Relaxed structures: MoB

Films of MoB with (110) faces were cut to different thicknesses. Each has the bulk's composition, and bare surfaces. The in-plane lattice was held at the bulk's, and all atoms relaxed.

The (110) surface of MoB (I41/amd), 4.4 Å film, relaxed in LDA (Quantum ESPRESSO):
16
Lattice="4.3628 0 0 -2.1814 8.3998 0 0 0 16.2721" pbc="T T F"
B 3.243 1.391 6.803
B 2.211 2.808 6.803
B -0.03 5.591 6.803
B -1.061 7.008 6.803
Mo 1.083 0.857 7.157
Mo 0.008 3.343 7.157
Mo 2.174 5.057 7.157
Mo 1.099 7.543 7.157
Mo 3.264 0.857 9.115
Mo 2.189 3.343 9.115
Mo -0.008 5.057 9.115
Mo -1.083 7.543 9.115
B 1.061 1.391 9.469
B 0.03 2.808 9.469
B 2.152 5.591 9.469
B 1.12 7.008 9.469

The (110) surface of MoB (I41/amd), 5.5 Å film, relaxed in LDA (Quantum ESPRESSO):
20
Lattice="4.3628 0 0 -2.1814 8.3998 0 0 0 17.3628" pbc="T T F"
B 2.206 2.664 6.517
B -0.025 5.736 6.517
Mo 0.008 3.353 6.659
Mo 2.174 5.047 6.659
B 3.257 1.502 7.379
B -1.075 6.898 7.379
Mo 1.094 0.911 7.664
Mo 1.088 7.489 7.664
B 0 2.572 8.681
Mo 2.181 3.348 8.681
Mo 0 5.051 8.681
B 2.181 5.828 8.681
Mo 3.269 0.911 9.699
Mo -1.088 7.489 9.699
B 1.106 1.502 9.984
B 1.075 6.898 9.984
Mo -0.008 3.353 10.704
Mo 2.189 5.047 10.704
B 2.157 2.664 10.846
B 0.025 5.736 10.846

The (110) surface of MoB (I41/amd), 6.5 Å film, relaxed in LDA (Quantum ESPRESSO):
24
Lattice="4.3628 0 0 -2.1814 8.3998 0 0 0 18.4535" pbc="T T F"
B 2.202 2.715 6.573
B -0.02 5.684 6.573
Mo 0.005 3.361 6.73
Mo 2.177 5.039 6.73
B 3.239 1.433 7.152
B -1.057 6.967 7.152
Mo 1.069 0.903 7.584
Mo 1.113 7.497 7.584
B 0.012 2.645 8.773
Mo 2.205 3.338 8.788
Mo -0.024 5.062 8.788
B 2.169 5.755 8.773
Mo 3.248 0.862 9.665
B 1.079 1.555 9.68
B 1.103 6.845 9.68
Mo -1.067 7.538 9.665
Mo 0.022 3.297 10.87
Mo 2.16 5.103 10.87
B 2.215 2.767 11.301
B -0.033 5.633 11.301
Mo 1.086 0.839 11.723
Mo 1.095 7.561 11.723
B 3.252 1.485 11.881
B -1.071 6.915 11.881
